Relaxed structures: PtPdSi2

A uniaxial stress strained PtPdSi2 along [001]. Positive strain is tensile. Indices refer to the conventional cell of the ordered crystal (P21/m). The atoms and the rest of the lattice relaxed, so that the only stress is the imposed one.

PtPdSi2 (P21/m), -1.2% uniaxial strain along [001], relaxed in PBEsol (VASP):
{"group": "P2_1/m", "cell": {"a": 5.553, "b": 3.587, "c": 5.896, "beta": 90.14}, "sites": [["Pd", "2e", 0.4973, 0.75, 0.3114], ["Pt", "2e", 0.0027, 0.25, 0.8073], ["Si", "2e", 0.1758, 0.25, 0.4163], ["Si", "2e", 0.3207, 0.75, 0.9167]]}

PtPdSi2 (P21/m), +1.2% uniaxial strain along [001], relaxed in PBEsol (VASP):
{"group": "P2_1/m", "cell": {"a": 5.533, "b": 3.537, "c": 6.039, "beta": 90.11}, "sites": [["Pd", "2e", 0.4978, 0.75, 0.3111], ["Pt", "2e", 0.0023, 0.25, 0.8062], ["Si", "2e", 0.1771, 0.25, 0.4199], ["Si", "2e", 0.3205, 0.75, 0.9213]]}

PtPdSi2 (P21/m), +2.4% uniaxial strain along [001], relaxed in PBEsol (VASP):
{"group": "P2_1/m", "cell": {"a": 5.527, "b": 3.511, "c": 6.11, "beta": 90.11}, "sites": [["Pd", "2e", 0.4981, 0.75, 0.3109], ["Pt", "2e", 0.0021, 0.25, 0.8056], ["Si", "2e", 0.1779, 0.25, 0.4216], ["Si", "2e", 0.3204, 0.75, 0.9236]]}

PtPdSi2 (P21/m), +2.4% uniaxial strain along [001], other dimensions held, relaxed in PBEsol (VASP):
{"group": "P2_1/m", "cell": {"a": 5.542, "b": 3.562, "c": 6.11, "beta": 90.13}, "sites": [["Pd", "2e", 0.4994, 0.75, 0.3103], ["Pt", "2e", 0.001, 0.25, 0.8051], ["Si", "2e", 0.1782, 0.25, 0.4198], ["Si", "2e", 0.3189, 0.75, 0.9218]]}
